Orthorhombic La2Sc4InGaN8 from first principles

This crystal was derived from YSc2InN4 (I4/mmm; itself made from YSc3N4 by substitution) by replacing Y by Al, then replacing 50% of the In by Ga in an ordered pattern, then replacing Al by La.

The geometry is from PBEsol (VASP, 520 eV cutoff) under symmetry constraints. Single-point runs followed with the hybrid HSE06 (VASP). Values from the machine-learned potential SevenNet-0 follow a separate relaxation.

Computing times, on virtual CPUs of a shared server
Method | k-points | One run
PBEsol (VASP) | 6×6×5 | 5.2 min on 4 CPUs
HSE06 (VASP) | 3×3×3 | 11 min on 16 CPUs
SevenNet-0 | n/a | under 1 s on 1 CPU
One run is the wall time to compute the 16-atom cell from scratch, at fixed geometry with those k-points, plus any analysis of its bands, orbitals and charges, which differs between methods.

A machine-learned potential finds that this structure, once disturbed, distorts and gains at least 55 meV per atom.

The crystal is orthorhombic (Cmmm). Its primitive cell in extended XYZ format, in Å:
16
Lattice="2.4095 2.4095 -4.5297 2.4095 2.4095 4.5297 4.8219 -4.8219 0" pbc="T T T"
N 2.402 0.063 0
N 7.239 -0.066 0
N 2.41 2.41 -2.065
N 4.82 -0.001 2.375
N 4.885 -2.42 0
N 4.756 2.417 0
N 2.41 2.41 2.065
N 4.82 -0.001 -2.375
Sc 2.395 0.014 2.265
Sc 4.836 -2.427 -2.265
Sc 4.836 -2.427 2.265
Sc 2.395 0.014 -2.265
La 0 0 0
La 4.82 -0.001 0
Ga 2.41 2.41 0
In 2.411 -2.411 0

Property | PBEsol | HSE06 | SevenNet-0
Band gap (eV) | 0.00 | 1.01 | n/a
Formation energy (eV/atom) | −1.164 | n/a | −1.169
Volume per atom (Å³) | 13.16 | n/a | 13.25
Bulk modulus (GPa) | n/a | n/a | 184

It has no band gap in PBEsol.

At 0 K, SevenNet-0 finds it unstable, with imaginary vibration at the zone centre (down to 103i cm⁻¹).